Crystal record: Ba2ScVO6 (Fm-3m)

The starting structure is a calculated one from the Alexandria database (agm002230318).

We optimised the atoms and lattice with plane-wave r2SCAN in VASP, keeping the symmetry. For comparison we relaxed it with the hybrid HSE06 (VASP).

Computing times, on virtual CPUs of a shared Intel Xeon server
Method | k-points | One run
r2SCAN (VASP) | 6×6×6 | 3.1 min on 1 CPU
MGGAC (VASP) | 6×6×6 | 2.9 min on 1 CPU
mBJ (VASP) | 6×6×6 | 14 min on 1 CPU
DSH (VASP) | 3×3×3 | 14 min on 2 CPUs
HSE06 (VASP) | 3×3×3 | 3.8 min on 16 CPUs
One run is the wall time to compute the 10-atom cell from scratch, at fixed geometry with those k-points, plus any analysis of its bands, orbitals and charges, which differs between methods. One run of DSH (VASP) leaves out the run for its permittivity. Semilocal runs correct the energies, forces and stresses of HSE06 (VASP) for a coarse k-mesh, and a single run's time leaves them out.

For the thermal conductivity, force constants were fitted to randomly displaced supercells, with k-meshes of their own, for the phonons' Boltzmann equation with three-phonon, four-phonon and isotope scattering. The crystal is perfect, ordered and at its 0 K volume, and conduction and scattering by electrons are left out. With r2SCAN or PBEsol, half of about 90 measured crystals came within a fifth and nine in ten within a factor of 2, not counting the softest and most anharmonic, for which no value is given. Heat that tunnels between modes is added, by Wigner's formula. Where no program gave Born charges under r2SCAN, PBEsol's were used, which in eleven tests changed a value by up to 4%. Where vibrations are sensitive to thermal motion, as here, PBEsol has typically come out a sixth too low. A learned potential lacks long-range dipole forces, and is typically 10 to 25% from DFT. The HSE06 k-mesh is coarse, which can put its gap about 0.05 eV off.

data_Ba2ScVO6
_symmetry_space_group_name_H-M 'Fm-3m'
_symmetry_Int_Tables_number 225
_cell_length_a 8.056
_cell_length_b 8.056
_cell_length_c 8.056
_cell_angle_alpha 90
_cell_angle_beta 90
_cell_angle_gamma 90
loop_
_atom_site_label
_atom_site_fract_x
_atom_site_fract_y
_atom_site_fract_z
O1 0 0 0.2639
Sc1 0 0 0
V1 0 0 0.5
Ba1 0.25 0.25 0.25

At 0 K, r2SCAN finds no imaginary vibration at the zone centre.

Band gap (eV): r2SCAN gives 1.67, HSE06 gives 2.75
Formation energy (eV/atom): r2SCAN gives −3.271, HSE06 gives −3.076
Volume per atom (Å³): r2SCAN gives 13.07, HSE06 gives 12.92
Mean lattice thermal conductivity at 300 K (W/(m K)): r2SCAN gives 4.52

In r2SCAN the valence edge is mainly O p; the conduction edge is mainly V d. The hybrid DSH in the program VASP disagrees on the band gap, giving 3.45 eV.